Orthorhombic MgSnS2 from first principles

MgSnS2 was modelled from PbS (Fm-3m) by making a 3 + 3 superlattice of Pb and Sn (110) planes, then replacing Pb by Mg.

Structure relaxed by r2SCAN in the program VASP. Relaxed separately: PBEsol (VASP) and the machine-learned potential PET-OMat-S.

Computing times, on virtual CPUs of a shared Intel Xeon server
Method | k-points | One run
r2SCAN (VASP) | 9×6×3 | not given
r2SCAN (GPAW) | 9×6×3 | 5.7 min on 8 CPUs
PBEsol (VASP) | 9×6×3 | not given
PET-OMat-S | n/a | under 1 s on 1 CPU
One run is the wall time to compute the 12-atom cell from scratch, at fixed geometry with those k-points, plus any analysis of its bands, orbitals and charges, which differs between methods.

The formation energy's elemental references include the S8 molecule. The density of states is a broadened average over interpolated bands, and can be 20% or more from the value at the Fermi level itself.

Formation energy (eV/atom): r2SCAN gives −0.961, PBEsol gives −0.904, PET-OMat-S gives −0.863
Volume per atom (Å³): r2SCAN gives 21.29, PBEsol gives 20.83, PET-OMat-S gives 21.61
Bulk modulus (GPa): PET-OMat-S gives 61
Density of states within 0.4 eV of E_F (states/eV per atom): r2SCAN gives 0.05, PBEsol gives 0.07

It has no band gap in r2SCAN, and the states at the Fermi level are mainly Sn p and S p.

At 0 K, PET-OMat-S finds it unstable, with imaginary vibration at the zone centre (down to 65i cm⁻¹).

{"space_group": "Pmmm (No. 47)", "abc_angstrom": [3.828, 5.614, 11.89], "angles": [90, 90, 90], "sites": [["S", "2r", 0, 0.5, 0.1938], ["S", "1g", 0, 0.5, 0.5], ["S", "1b", 0.5, 0, 0], ["S", "2s", 0.5, 0, 0.3549], ["Sn", "2q", 0, 0, 0.1795], ["Mg", "1c", 0, 0, 0.5], ["Sn", "1f", 0.5, 0.5, 0], ["Mg", "2t", 0.5, 0.5, 0.3485]]}